Relaxed structures: InGa3P4

In InGa3P4, every Ga atom was replaced by B or Al. Each began in the structure of InGa3P4, and the atoms and the lattice relaxed within its symmetry.

InGa3P4 (P-4m2), relaxed in LDA (Quantum ESPRESSO):
{"group": "P-4m2", "cell": {"a": 3.879, "c": 11.038}, "sites": [["Ga", "1d", 0, 0, 0.5], ["Ga", "2f", 0.5, 0.5, 0.2599], ["In", "1a", 0, 0, 0], ["P", "2g", 0, 0.5, 0.38], ["P", "2g", 0, 0.5, 0.859]]}

InB3P4 (P-4m2), relaxed in LDA (Quantum ESPRESSO):
{"group": "P-4m2", "cell": {"a": 3.332, "c": 10.069}, "sites": [["B", "1d", 0, 0, 0.5], ["B", "2f", 0.5, 0.5, 0.2818], ["In", "1a", 0, 0, 0], ["P", "2g", 0, 0.5, 0.3913], ["P", "2g", 0, 0.5, 0.8224]]}

InAl3P4 (P-4m2), relaxed in LDA (Quantum ESPRESSO):
{"group": "P-4m2", "cell": {"a": 3.907, "c": 11.046}, "sites": [["Al", "1d", 0, 0, 0.5], ["Al", "2f", 0.5, 0.5, 0.2588], ["In", "1a", 0, 0, 0], ["P", "2g", 0, 0.5, 0.3794], ["P", "2g", 0, 0.5, 0.8598]]}

InAl3P4 (P-4m2), held on the lattice of InGa3P4, relaxed in LDA (Quantum ESPRESSO):
{"group": "P-4m2", "cell": {"a": 3.879, "c": 11.039}, "sites": [["Al", "1d", 0, 0, 0.5], ["Al", "2f", 0.5, 0.5, 0.2588], ["In", "1a", 0, 0, 0], ["P", "2g", 0, 0.5, 0.3794], ["P", "2g", 0, 0.5, 0.8598]]}
